Relaxed structures: HgZn4S2Te3

One point defect at a time was put into HgZn4S2Te3: S vacancy (site 1 of 2); S vacancy (site 2 of 2); Te-on-Hg antisite. The perfect cell has 40 atoms. Its lattice was held, and the atoms relaxed.

HgZn4S2Te3 (R3m), relaxed in r2SCAN+D4:
{"group": "R3m", "cell": {"a": 4.158, "c": 51.56}, "sites": [["Hg", "3a", 0, 0, 0.1026], ["S", "3a", 0, 0, 0.3466], ["S", "3a", 0, 0, 0.553], ["Te", "3a", 0, 0, 0.1558], ["Te", "3a", 0, 0, 0.7427], ["Te", "3a", 0, 0, 0.9493], ["Zn", "3a", 0, 0, 0.3017], ["Zn", "3a", 0, 0, 0.5081], ["Zn", "3a", 0, 0, 0.6918], ["Zn", "3a", 0, 0, 0.8984]]}

A neutral S vacancy (site 1 of 2) in HgZn4S2Te3 (R3m), 40-atom cell, spin-polarized, relaxed in r2SCAN:
{"group": "R3m", "cell": {"a": 8.356, "c": 51.741}, "sites": [["Hg", "3a", 0, 0, 0.1001], ["Hg", "9b", 0.004, 0.502, 0.1047], ["S", "3a", 0, 0, 0.3447], ["S", "9b", 0.0019, 0.501, 0.3461], ["S", "9b", 0.1668, 0.3337, 0.8846], ["Te", "3a", 0, 0, 0.154], ["Te", "3a", 0, 0, 0.7452], ["Te", "3a", 0, 0, 0.9491], ["Te", "9b", 0.0221, 0.5111, 0.1582], ["Te", "9b", 0.1685, 0.337, 0.2808], ["Te", "9b", 0.17, 0.34, 0.0759], ["Zn", "3a", 0, 0, 0.2998], ["Zn", "3a", 0, 0, 0.5254], ["Zn", "3a", 0, 0, 0.6936], ["Zn", "3a", 0, 0, 0.8984], ["Zn", "9b", 0.0012, 0.5006, 0.3013], ["Zn", "9b", 0.0046, 0.5023, 0.5053], ["Zn", "9b", 0.028, 0.514, 0.8968], ["Zn", "9b", 0.1676, 0.3351, 0.0252]]}

A neutral S vacancy (site 1 of 2) in HgZn4S2Te3 (R3m), 40-atom cell, spin-polarized, relaxed in PBEsol:
{"group": "R3m", "cell": {"a": 8.29, "c": 51.368}, "sites": [["Hg", "3a", 0, 0, 0.1003], ["Hg", "9b", 0.0047, 0.5024, 0.1052], ["S", "3a", 0, 0, 0.3448], ["S", "9b", 0.0002, 0.5001, 0.5513], ["S", "9b", 0.0019, 0.5009, 0.3463], ["Te", "3a", 0, 0, 0.154], ["Te", "3a", 0, 0, 0.7455], ["Te", "3a", 0, 0, 0.949], ["Te", "9b", 0.0266, 0.5133, 0.1586], ["Te", "9b", 0.1686, 0.3371, 0.2806], ["Te", "9b", 0.1704, 0.3408, 0.0759], ["Zn", "3a", 0, 0, 0.2995], ["Zn", "3a", 0, 0, 0.5275], ["Zn", "3a", 0, 0, 0.693], ["Zn", "3a", 0, 0, 0.898], ["Zn", "9b", 0.0015, 0.5007, 0.3012], ["Zn", "9b", 0.0058, 0.5029, 0.5054], ["Zn", "9b", 0.0229, 0.5114, 0.8963], ["Zn", "9b", 0.1676, 0.3352, 0.0245]]}

A neutral S vacancy (site 1 of 2) in HgZn4S2Te3 (R3m), 40-atom cell, spin-polarized, relaxed in r2SCAN+D4:
{"group": "R3m", "cell": {"a": 8.316, "c": 51.56}, "sites": [["Hg", "3a", 0, 0, 0.3999], ["Hg", "9b", 0.1692, 0.3383, 0.7284], ["S", "3a", 0, 0, 0.1555], ["S", "9b", 0.1667, 0.3335, 0.282], ["S", "9b", 0.1677, 0.3355, 0.4871], ["Te", "3a", 0, 0, 0.346], ["Te", "3a", 0, 0, 0.551], ["Te", "3a", 0, 0, 0.7546], ["Te", "9b", 0.0042, 0.5021, 0.5527], ["Te", "9b", 0.0069, 0.5034, 0.7576], ["Te", "9b", 0.1783, 0.3566, 0.6749], ["Zn", "3a", 0, 0, 0.2005], ["Zn", "3a", 0, 0, 0.6017], ["Zn", "3a", 0, 0, 0.8064], ["Zn", "3a", 0, 0, 0.9741], ["Zn", "9b", 0.002, 0.501, 0.8083], ["Zn", "9b", 0.1674, 0.3347, 0.532], ["Zn", "9b", 0.169, 0.338, 0.3279], ["Zn", "9b", 0.1786, 0.3571, 0.9368]]}

A neutral S vacancy (site 2 of 2) in HgZn4S2Te3 (R3m), 40-atom cell, relaxed in r2SCAN:
{"group": "R3m", "cell": {"a": 8.356, "c": 51.741}, "sites": [["Hg", "3a", 0, 0, 0.0985], ["Hg", "9b", 0.0002, 0.5001, 0.1027], ["S", "3a", 0, 0, 0.5545], ["S", "9b", 0.0006, 0.5003, 0.3451], ["S", "9b", 0.1675, 0.335, 0.8859], ["Te", "3a", 0, 0, 0.1532], ["Te", "3a", 0, 0, 0.7429], ["Te", "3a", 0, 0, 0.9488], ["Te", "9b", 0.0016, 0.5008, 0.1559], ["Te", "9b", 0.021, 0.5105, 0.9513], ["Te", "9b", 0.1713, 0.3426, 0.0741], ["Zn", "3a", 0, 0, 0.3183], ["Zn", "3a", 0, 0, 0.5096], ["Zn", "3a", 0, 0, 0.6922], ["Zn", "3a", 0, 0, 0.8982], ["Zn", "9b", 0.0043, 0.5021, 0.9002], ["Zn", "9b", 0.0074, 0.5037, 0.2992], ["Zn", "9b", 0.0261, 0.5131, 0.6903], ["Zn", "9b", 0.1692, 0.3384, 0.841]]}

A neutral S vacancy (site 2 of 2) in HgZn4S2Te3 (R3m), 40-atom cell, relaxed in PBEsol:
{"group": "R3m", "cell": {"a": 8.29, "c": 51.368}, "sites": [["Hg", "3a", 0, 0, 0.0979], ["Hg", "9b", 0.0005, 0.5003, 0.1028], ["S", "3a", 0, 0, 0.555], ["S", "9b", 0.0014, 0.5007, 0.3452], ["S", "9b", 0.1676, 0.3352, 0.886], ["Te", "3a", 0, 0, 0.1526], ["Te", "3a", 0, 0, 0.7431], ["Te", "3a", 0, 0, 0.9488], ["Te", "9b", 0.002, 0.501, 0.1559], ["Te", "9b", 0.024, 0.512, 0.9515], ["Te", "9b", 0.1721, 0.3441, 0.0739], ["Zn", "3a", 0, 0, 0.3188], ["Zn", "3a", 0, 0, 0.5099], ["Zn", "3a", 0, 0, 0.692], ["Zn", "3a", 0, 0, 0.8981], ["Zn", "9b", 0.005, 0.5025, 0.9002], ["Zn", "9b", 0.0078, 0.5039, 0.2993], ["Zn", "9b", 0.022, 0.511, 0.6898], ["Zn", "9b", 0.1696, 0.3393, 0.841]]}

A neutral S vacancy (site 2 of 2) in HgZn4S2Te3 (R3m), 40-atom cell, relaxed in r2SCAN+D4:
{"group": "R3m", "cell": {"a": 8.316, "c": 51.56}, "sites": [["Hg", "3a", 0, 0, 0.4019], ["Hg", "9b", 0.1668, 0.3336, 0.7305], ["S", "3a", 0, 0, 0.9452], ["S", "9b", 0.0019, 0.501, 0.9473], ["S", "9b", 0.1672, 0.3344, 0.4882], ["Te", "3a", 0, 0, 0.3472], ["Te", "3a", 0, 0, 0.5512], ["Te", "3a", 0, 0, 0.7571], ["Te", "9b", 0.0104, 0.5052, 0.7595], ["Te", "9b", 0.1676, 0.3352, 0.6773], ["Te", "9b", 0.1777, 0.3554, 0.8819], ["Zn", "3a", 0, 0, 0.1813], ["Zn", "3a", 0, 0, 0.6019], ["Zn", "3a", 0, 0, 0.808], ["Zn", "3a", 0, 0, 0.9902], ["Zn", "9b", 0.0059, 0.5029, 0.9923], ["Zn", "9b", 0.1691, 0.3381, 0.9331], ["Zn", "9b", 0.1704, 0.3409, 0.534], ["Zn", "9b", 0.1778, 0.3556, 0.1434]]}

A neutral Te-on-Hg antisite in HgZn4S2Te3 (R3m), 40-atom cell, spin-polarized, relaxed in r2SCAN:
{"group": "R3m", "cell": {"a": 8.356, "c": 51.741}, "sites": [["Hg", "9b", 0.0114, 0.5057, 0.0991], ["S", "3a", 0, 0, 0.3451], ["S", "3a", 0, 0, 0.5519], ["S", "9b", 0.0027, 0.5014, 0.346], ["S", "9b", 0.0098, 0.5049, 0.5542], ["Te", "3a", 0, 0, 0.1152], ["Te", "3a", 0, 0, 0.1689], ["Te", "3a", 0, 0, 0.7427], ["Te", "3a", 0, 0, 0.9509], ["Te", "9b", 0.0015, 0.5007, 0.1538], ["Te", "9b", 0.0197, 0.5098, 0.7408], ["Te", "9b", 0.1672, 0.3344, 0.2821], ["Zn", "3a", 0, 0, 0.3003], ["Zn", "3a", 0, 0, 0.507], ["Zn", "3a", 0, 0, 0.692], ["Zn", "3a", 0, 0, 0.9007], ["Zn", "9b", 0.0028, 0.5014, 0.3014], ["Zn", "9b", 0.0231, 0.5115, 0.5093], ["Zn", "9b", 0.1678, 0.3356, 0.0236], ["Zn", "9b", 0.168, 0.336, 0.2315]]}

A neutral Te-on-Hg antisite in HgZn4S2Te3 (R3m), 40-atom cell, spin-polarized, relaxed in PBEsol:
{"group": "R3m", "cell": {"a": 8.29, "c": 51.368}, "sites": [["Hg", "9b", 0.0168, 0.5084, 0.098], ["S", "3a", 0, 0, 0.3453], ["S", "3a", 0, 0, 0.5517], ["S", "9b", 0.0035, 0.5017, 0.3461], ["S", "9b", 0.0114, 0.5057, 0.5543], ["Te", "3a", 0, 0, 0.1186], ["Te", "3a", 0, 0, 0.1717], ["Te", "3a", 0, 0, 0.7427], ["Te", "3a", 0, 0, 0.9512], ["Te", "9b", 0.0025, 0.5012, 0.1529], ["Te", "9b", 0.0312, 0.5156, 0.741], ["Te", "9b", 0.1672, 0.3344, 0.2819], ["Zn", "3a", 0, 0, 0.3003], ["Zn", "3a", 0, 0, 0.5068], ["Zn", "3a", 0, 0, 0.6918], ["Zn", "3a", 0, 0, 0.901], ["Zn", "9b", 0.0036, 0.5018, 0.3015], ["Zn", "9b", 0.0274, 0.5137, 0.5091], ["Zn", "9b", 0.1679, 0.3359, 0.2311], ["Zn", "9b", 0.1682, 0.3364, 0.0237]]}

A neutral Te-on-Hg antisite in HgZn4S2Te3 (R3m), 40-atom cell, spin-polarized, relaxed in r2SCAN+D4:
{"group": "R3m", "cell": {"a": 8.316, "c": 51.56}, "sites": [["Hg", "9b", 0.1728, 0.3457, 0.2342], ["S", "3a", 0, 0, 0.448], ["S", "3a", 0, 0, 0.6548], ["S", "9b", 0.1681, 0.3362, 0.9873], ["S", "9b", 0.1716, 0.3433, 0.779], ["Te", "3a", 0, 0, 0.049], ["Te", "3a", 0, 0, 0.2573], ["Te", "3a", 0, 0, 0.8308], ["Te", "3a", 0, 0, 0.8846], ["Te", "9b", 0.0011, 0.5005, 0.0513], ["Te", "9b", 0.1675, 0.335, 0.1796], ["Te", "9b", 0.1772, 0.3544, 0.5926], ["Zn", "3a", 0, 0, 0.0992], ["Zn", "3a", 0, 0, 0.308], ["Zn", "3a", 0, 0, 0.4929], ["Zn", "3a", 0, 0, 0.6997], ["Zn", "9b", 0.0022, 0.5011, 0.3099], ["Zn", "9b", 0.0024, 0.5012, 0.102], ["Zn", "9b", 0.1682, 0.3364, 0.0319], ["Zn", "9b", 0.1785, 0.3571, 0.824]]}
